Relaxed structures: ScIn3AlN5

In ScIn3AlN5, every Al atom was replaced by B or Ga. Each began in the structure of ScIn3AlN5, and the atoms and the lattice relaxed within its symmetry.

ScIn3BN5 (R3m), unstable to distortion according to a learned potential, relaxed in PBEsol:
{"group": "R3m", "cell": {"a": 3.38, "c": 40.853}, "sites": [["B", "3a", 0, 0, 0.9932], ["In", "3a", 0, 0, 0.2039], ["In", "3a", 0, 0, 0.3922], ["In", "3a", 0, 0, 0.798], ["N", "3a", 0, 0, 0.1521], ["N", "3a", 0, 0, 0.3397], ["N", "3a", 0, 0, 0.5585], ["N", "3a", 0, 0, 0.7463], ["N", "3a", 0, 0, 0.9578], ["Sc", "3a", 0, 0, 0.6084]]}

ScIn3BN5 (R3m), unstable to distortion according to a learned potential, relaxed in r2SCAN:
{"group": "R3m", "cell": {"a": 3.399, "c": 40.872}, "sites": [["B", "3a", 0, 0, 0.993], ["In", "3a", 0, 0, 0.2039], ["In", "3a", 0, 0, 0.3923], ["In", "3a", 0, 0, 0.7981], ["N", "3a", 0, 0, 0.152], ["N", "3a", 0, 0, 0.3398], ["N", "3a", 0, 0, 0.5584], ["N", "3a", 0, 0, 0.7462], ["N", "3a", 0, 0, 0.9578], ["Sc", "3a", 0, 0, 0.6085]]}

ScIn3GaN5 (R3m), relaxed in HSE06:
{"group": "R3m", "cell": {"a": 3.444, "c": 42.186}, "sites": [["Ga", "3a", 0, 0, 0.0019], ["In", "3a", 0, 0, 0.2006], ["In", "3a", 0, 0, 0.6032], ["In", "3a", 0, 0, 0.7981], ["N", "3a", 0, 0, 0.048], ["N", "3a", 0, 0, 0.2515], ["N", "3a", 0, 0, 0.4462], ["N", "3a", 0, 0, 0.6546], ["N", "3a", 0, 0, 0.849], ["Sc", "3a", 0, 0, 0.3968]]}

ScIn3GaN5 (R3m), relaxed in PBEsol:
{"group": "R3m", "cell": {"a": 3.441, "c": 42.171}, "sites": [["Ga", "3a", 0, 0, 0.9979], ["In", "3a", 0, 0, 0.202], ["In", "3a", 0, 0, 0.3967], ["In", "3a", 0, 0, 0.7994], ["N", "3a", 0, 0, 0.1511], ["N", "3a", 0, 0, 0.3452], ["N", "3a", 0, 0, 0.5541], ["N", "3a", 0, 0, 0.7485], ["N", "3a", 0, 0, 0.9519], ["Sc", "3a", 0, 0, 0.6033]]}

ScIn3GaN5 (R3m), relaxed in r2SCAN:
{"group": "R3m", "cell": {"a": 3.45, "c": 42.298}, "sites": [["Ga", "3a", 0, 0, 0.998], ["In", "3a", 0, 0, 0.2019], ["In", "3a", 0, 0, 0.3967], ["In", "3a", 0, 0, 0.7994], ["N", "3a", 0, 0, 0.151], ["N", "3a", 0, 0, 0.3452], ["N", "3a", 0, 0, 0.554], ["N", "3a", 0, 0, 0.7484], ["N", "3a", 0, 0, 0.9521], ["Sc", "3a", 0, 0, 0.6033]]}
